Relaxed structures: CaNi2O5

The amount of Cu in CaNi2O5 was varied, by putting it in place of one Ni atom in cells of 32 and 16 atoms. In each cell the atoms and the lattice relaxed.

CaNi2O5 (Cmcm), spin-polarized, not the ground state, relaxed in PBEsol (doubtful):
{"group": "Cmcm", "cell": {"a": 3.68, "b": 11.895, "c": 10.483}, "sites": [["Ca", "4c", 0, 0.0743, 0.75], ["Ni", "8f", 0, 0.2535, 0.099], ["O", "4c", 0, 0.3306, 0.25], ["O", "8f", 0, 0.1102, 0.1833], ["O", "8f", 0, 0.2038, 0.5687]]}

CaNi2O5 (Cmcm), spin-polarized, not the ground state, relaxed in r2SCAN+rVV10:
{"group": "Cmcm", "cell": {"a": 3.754, "b": 11.885, "c": 10.394}, "sites": [["Ca", "4c", 0, 0.0703, 0.75], ["Ni", "8f", 0, 0.2584, 0.0988], ["O", "4c", 0, 0.3397, 0.25], ["O", "8f", 0, 0.1146, 0.1824], ["O", "8f", 0, 0.2053, 0.5709]]}

Cu substituting for Ni in CaNi2O5 (Cmcm), 25% Cu, spin-polarized, not the ground state, relaxed in r2SCAN:
16
Lattice="3.8187 0 0 1.9094 6.0096 -0.1021 0 -0.1824 10.5445" pbc="T T T"
O 3.819 2.469 0.71
Ni 1.909 2.893 0.99
O 1.909 4.637 1.835
Ca 3.819 0.903 2.607
O 1.909 1.937 2.579
O 1.909 4.661 3.221
Ni 1.909 2.954 4.142
O 3.819 2.558 4.412
O 1.909 3.47 5.951
Cu 3.819 3.12 6.18
O 3.819 1.057 7.301
O 3.819 3.856 7.878
Ca 1.909 4.844 7.899
O 3.819 1.121 8.631
Ni 3.819 2.867 9.463
O 1.909 3.27 9.741

Cu substituting for Ni in CaNi2O5 (Cmcm), 25% Cu, spin-polarized, not the ground state, relaxed in PBEsol (doubtful):
16
Lattice="3.7405 0 0 1.8702 5.9653 -0.0937 0 -0.1663 10.5467" pbc="T T T"
O 3.74 2.431 0.685
Ni 1.87 2.912 0.985
O 1.87 4.635 1.844
Ca 3.74 0.907 2.604
O 1.87 2.012 2.573
O 1.87 4.65 3.238
Ni 1.87 2.957 4.146
O 3.74 2.496 4.433
O 1.87 3.405 5.941
Cu 3.74 2.977 6.238
O 3.74 1.066 7.282
O 3.74 3.795 7.902
Ca 1.87 4.855 7.874
O 3.74 1.129 8.639
Ni 3.74 2.851 9.471
O 1.87 3.313 9.769

Cu substituting for Ni in CaNi2O5 (Cmcm), 25% Cu, spin-polarized, not the ground state, relaxed in r2SCAN+rVV10:
16
Lattice="3.7974 0 0 1.8987 5.9902 -0.0958 0 -0.1719 10.4754" pbc="T T T"
O 3.797 2.442 0.706
Ni 1.899 2.868 0.985
O 1.899 4.607 1.823
Ca 3.797 0.866 2.595
O 1.899 1.912 2.566
O 1.899 4.629 3.215
Ni 1.899 2.926 4.121
O 3.797 2.526 4.392
O 1.899 3.479 5.914
Cu 3.797 3.116 6.151
O 3.797 1.095 7.232
O 3.797 3.877 7.833
Ca 1.899 4.877 7.842
O 3.797 1.151 8.571
Ni 3.797 2.886 9.405
O 1.899 3.29 9.683
